Relaxed structures: SrAl2Si2

Biaxial strain was applied to SrAl2Si2 in the (0001) plane. Positive strain is tensile. Indices refer to the conventional cell of the ordered crystal (P-3m1). The atoms and the rest of the lattice relaxed, so that the only stress is the imposed one.

SrAl2Si2 (P-3m1), -3% biaxial strain in the (0001) plane, relaxed in PBE (VASP):
{"group": "P-3m1", "cell": {"a": 4.081, "c": 7.553}, "sites": [["Al", "2d", "1/3", "2/3", 0.6206], ["Si", "2d", "1/3", "2/3", 0.2762], ["Sr", "1a", 0, 0, 0]]}

SrAl2Si2 (P-3m1), -1.5% biaxial strain in the (0001) plane, relaxed in PBE (VASP):
{"group": "P-3m1", "cell": {"a": 4.144, "c": 7.497}, "sites": [["Al", "2d", "1/3", "2/3", 0.6231], ["Si", "2d", "1/3", "2/3", 0.2763], ["Sr", "1a", 0, 0, 0]]}

SrAl2Si2 (P-3m1), +1.5% biaxial strain in the (0001) plane, relaxed in PBE (VASP):
{"group": "P-3m1", "cell": {"a": 4.27, "c": 7.372}, "sites": [["Al", "2d", "1/3", "2/3", 0.628], ["Si", "2d", "1/3", "2/3", 0.2764], ["Sr", "1a", 0, 0, 0]]}

SrAl2Si2 (P-3m1), +3% biaxial strain in the (0001) plane, relaxed in PBE (VASP):
{"group": "P-3m1", "cell": {"a": 4.333, "c": 7.309}, "sites": [["Al", "2d", "1/3", "2/3", 0.6303], ["Si", "2d", "1/3", "2/3", 0.2765], ["Sr", "1a", 0, 0, 0]]}

SrAl2Si2 (P-3m1), +3% biaxial strain in the (0001) plane, other dimensions held, relaxed in PBE (VASP):
{"group": "P-3m1", "cell": {"a": 4.333, "c": 7.437}, "sites": [["Al", "2d", "1/3", "2/3", 0.6284], ["Si", "2d", "1/3", "2/3", 0.2783], ["Sr", "1a", 0, 0, 0]]}
